Au4Pd5Sn3 (P3m1)

This crystal was derived from Ni4Cu5Sn3 (P3m1; itself made from Cu3Sn by substitution) by replacing Ni by Au, then replacing Cu by Pd.

How was it computed?
The geometry is from PBEsol (VASP, 500 eV cutoff) under symmetry constraints.

Computing times, on virtual CPUs of a shared server
Method | k-points | One run
PBEsol (VASP) | 8×8×3 | 3.7 min on 2 CPUs
One run is the wall time to compute the 12-atom cell from scratch, at fixed geometry with those k-points, plus any analysis of its bands, orbitals and charges, which differs between methods.

A machine-learned potential finds that this structure, once disturbed, distorts and gains at least 65 meV per atom. The density of states is a broadened average over interpolated bands, and can be 20% or more from the value at the Fermi level itself.

Where are the atoms?
data_Au4Pd5Sn3
_symmetry_space_group_name_H-M 'P3m1'
_symmetry_Int_Tables_number 156
_cell_length_a 4.562
_cell_length_b 4.562
_cell_length_c 11.221
_cell_angle_alpha 90
_cell_angle_beta 90
_cell_angle_gamma 120
loop_
_atom_site_label
_atom_site_fract_x
_atom_site_fract_y
_atom_site_fract_z
Au1 0.6667 0.3333 0.9277
Au2 0.6667 0.3333 0.4255
Au3 0.3333 0.6667 0.583
Au4 0 0 0.2399
Pd1 0.3333 0.6667 0.8325
Pd2 0 0 0.7427
Pd3 0 0 0.4926
Pd4 0.6667 0.3333 0.1749
Pd5 0.3333 0.6667 0.0815
Sn1 0 0 0.9932
Sn2 0.6667 0.3333 0.6802
Sn3 0.3333 0.6667 0.3265

What does the calculation predict?
Property | PBEsol
Formation energy (eV/atom) | −0.271
Volume per atom (Å³) | 16.86
Density of states within 0.4 eV of E_F (states/eV per atom) | 0.40

It has no band gap in PBEsol. The machine-learned potential SevenNet-l3i5 has no result, as it relaxes the crystal to another structure.